Relaxed structures: Ag2SbS3

Films of Ag2SbS3 were cut with (010) or (100) faces. Each has the bulk's composition, and bare surfaces. Indices refer to the conventional cell of the ordered crystal (Imm2). The in-plane lattice was held at the bulk's, and all atoms relaxed.

The (010) surface of Ag2SbS3 (Imm2), 11.8 Å film, relaxed in r2SCAN:
12
Lattice="4.6449 0 0 0 5.2184 0 0 0 22.8726" pbc="T T F"
S 2.322 1.102 6.475
Ag 0 0.275 6.923
Sb 2.322 2.461 8.425
S 0 3.471 8.468
S 2.322 1.017 10.347
Ag 0 5.204 10.472
Ag 2.322 2.595 12.401
S 0 3.626 12.525
S 2.322 0.862 14.404
Sb 0 5.071 14.448
Ag 2.322 2.884 15.949
S 0 3.711 16.398

The (100) surface of Ag2SbS3 (Imm2), 9.2 Å film, relaxed in r2SCAN:
24
Lattice="11.9501 0 0 0 5.2184 0 0 0 19.8848" pbc="T T F"
S 4.101 1.225 6.145
S 7.849 1.225 6.145
Sb 5.975 2.721 6.284
S 0 1.099 7.112
Ag 2.301 2.309 7.382
Ag 9.649 2.309 7.382
Ag 3.827 5.07 8.175
Ag 8.123 5.07 8.175
S 5.975 3.742 8.693
Sb 0 5.088 9.08
S 1.972 3.82 9.32
S 9.978 3.82 9.32
S 4.003 1.211 10.565
S 7.947 1.211 10.565
Sb 5.975 2.478 10.804
S 0 1.132 11.192
Ag 2.148 2.461 11.71
Ag 9.803 2.461 11.71
Ag 3.674 4.918 12.503
Ag 8.276 4.918 12.503
S 5.975 3.708 12.773
Sb 0 0.112 13.601
S 1.874 3.834 13.74
S 10.076 3.834 13.74
